Computed properties of Pb2TiRuO6 (Pmm2)

Pb2TiRuO6 was derived from Pb2TiSnO6 (Pmm2; itself made from PbTiO3 by substitution) by replacing Sn by Ru.

We optimised the atoms and lattice with plane-wave PBE in our DFT code, keeping the symmetry. We then ran r2SCAN (VASP) on the result. For comparison we relaxed it with the machine-learned potential SevenNet-0.

Computing times, on virtual CPUs of a shared Intel Xeon (Granite Rapids) server
Method | k-points | One run
PBE (our DFT code) | 8×4×7 | 4.2 min on 2 CPUs
r2SCAN (VASP) | 8×4×7 | not given
SevenNet-0 | n/a | under 1 s on 1 CPU
One run is the wall time to compute the 10-atom cell from scratch, at fixed geometry with those k-points, plus any analysis of its bands, orbitals and charges, which differs between methods.

The density of states is a broadened average over interpolated bands, and can be 20% or more from the value at the Fermi level itself. PBE often misses the gap of magnetic compounds like this one. The spins were started parallel, and another order may lie lower.

The crystal is orthorhombic (Pmm2). Its primitive cell in POSCAR format:
Pb2TiRuO6
1.0
3.9502 0 0
0 0 -8.0105
0 4.0044 0
O Ti Ru Pb
6 1 1 2
Direct
0.5 0.754 0.4831
0 0 0.4974
0.5 0 0.9816
0.5 0.246 0.4831
0 0.5 0.4848
0.5 0.5 0.9701
0.5 0 0.4373
0.5 0.5 0.4647
0 0.7537 0.9087
0 0.2463 0.9087

At 0 K, SevenNet-0 finds it unstable against strain.

Property | PBE | SevenNet-0 | r2SCAN
Formation energy (eV/atom) | −1.604 | −1.655 | n/a
Spin moment per atom (μB) | 0.10 | n/a | 0.20
Volume per atom (Å³) | 12.67 | 12.82 | n/a
Density of states at E_F (states/eV per atom) | 0.36 | n/a | 0.14

It has no band gap in PBE, and the states at the Fermi level are mainly Ru d and O p.